Relaxed structures: Sc4AlN5

The amount of Zr in Sc4AlN5 was varied, by putting it in place of one Sc atom (site 1 of 2) in cells of 30 and 10 atoms. In each cell the atoms and the lattice relaxed.

Zr substituting for Sc (site 1 of 2) in Sc4AlN5 (R-3m), 8.33% Zr, relaxed in PBEsol (Quantum ESPRESSO):
30
Lattice="-0.0002 5.3898 0 -0.0001 2.6949 4.6671 12.6595 -1.797 0" pbc="T T T"
Sc 7.649 -0.003 0.004
N 11.539 0 0
Sc 2.407 1.799 0.004
N 1.128 3.593 0
Sc 5.034 3.593 0
N 8.935 3.593 0
N 1.129 0.898 1.556
Sc 5.034 0.898 1.556
N 8.935 0.898 1.556
Al 12.648 0.899 1.558
N 3.728 2.699 1.562
Sc 7.649 2.692 1.552
N 11.539 2.695 1.555
Sc 2.407 4.494 1.552
N 6.325 4.488 1.562
Sc 10.232 4.491 1.557
Sc 2.407 1.791 3.111
N 6.325 1.803 3.111
Sc 10.23 1.798 3.111
N 1.127 3.593 3.111
Zr 5.035 3.593 3.111
N 8.937 3.593 3.111
Al 12.649 3.59 3.111
N 3.727 5.382 3.111
Sc 7.649 5.395 3.111
N 11.539 5.39 3.111
Al 12.648 0.899 4.665
N 3.728 2.699 4.66
N 6.325 4.488 4.661
Sc 10.232 4.491 4.666

Zr substituting for Sc (site 1 of 2) in Sc4AlN5 (R-3m), 25% Zr, relaxed in PBEsol (Quantum ESPRESSO):
10
Lattice="0 -2.7027 -1.5604 0 2.7027 -1.5604 12.7053 0.9009 1.5604" pbc="T T T"
Sc 2.399 -0.901 -1.56
N 1.12 0.901 -1.56
Zr 5.055 0.901 -1.56
N 8.984 0.901 -1.56
Al 12.684 0.901 -1.56
N 3.716 0 0
Sc 7.694 0 0
N 11.58 0 0
N 6.378 1.802 0
Sc 10.27 1.802 0
